SrCa4Bi2O2 (Pmm2)

This crystal was derived from Sr5Bi2O2 (P4/mmm) by replacing 80% of the Sr by Ca in an ordered pattern.

The geometry is from r2SCAN (VASP, 520 eV cutoff) under symmetry constraints. Single-point runs followed with the hybrid HSE06 (VASP). Values from PBEsol (VASP) and the machine-learned potential SevenNet-0 follow a separate relaxation.

Computing times, on virtual CPUs of a shared Intel Xeon server
Method | k-points | One run
r2SCAN (VASP) | 5×5×3 | 5.1 min on 1 CPU
PBEsol (VASP) | 5×5×3 | 2.7 min on 1 CPU
SCAN (VASP) | 5×5×3 | 3.6 min on 2 CPUs
HSE06 (VASP) | 3×3×1 | 93 s on 4 CPUs
SevenNet-0 | n/a | under 1 s on 1 CPU
One run is the wall time to compute the 9-atom cell from scratch, at fixed geometry with those k-points, plus any analysis of its bands, orbitals and charges, which differs between methods.

Spin-orbit coupling is left out of the properties listed below, though the crystal holds Bi.

The crystal is orthorhombic (Pmm2). Its primitive cell in extended XYZ format, in Å:
9
Lattice="4.9245 0 0 0 4.7969 0 0 0 9.6133" pbc="T T T"
O 0 0 2.245
O 0 0 7.332
Ca 0 0 9.586
Ca 0 2.398 2.682
Ca 0 2.398 6.923
Ca 2.462 0 7.014
Sr 2.462 0 2.644
Bi 2.462 2.398 9.576
Bi 2.462 2.398 4.872

Property | Method and value
Band gap (eV) | r2SCAN gives 0.89, HSE06 gives 1.20, PBEsol gives 0.44
Formation energy (eV/atom) | r2SCAN gives −1.986, PBEsol gives −1.823, SevenNet-0 gives −1.785
Volume per atom (Å³) | r2SCAN gives 25.23, PBEsol gives 24.56, SevenNet-0 gives 25.86
Bulk modulus (GPa) | r2SCAN gives 53, PBEsol gives 52, SevenNet-0 gives 45
Harmonic-mean electron mass (m_e) | r2SCAN gives 0.203, PBEsol gives 0.149
Harmonic-mean hole mass (m_e) | r2SCAN gives 0.22, PBEsol gives 0.17
Shear modulus (GPa) | r2SCAN gives 33, PBEsol gives 32, SevenNet-0 gives 21

In r2SCAN the gap is direct; the valence edge is mainly Bi p; the conduction edge is mainly Ca d and Sr d.

At 0 K, PBEsol finds no imaginary vibration at the zone centre. Its r2SCAN energy of mixing from Sr5Bi2O2 and Ca5Bi2O2 in the P4/mmm structure is +11 meV/atom.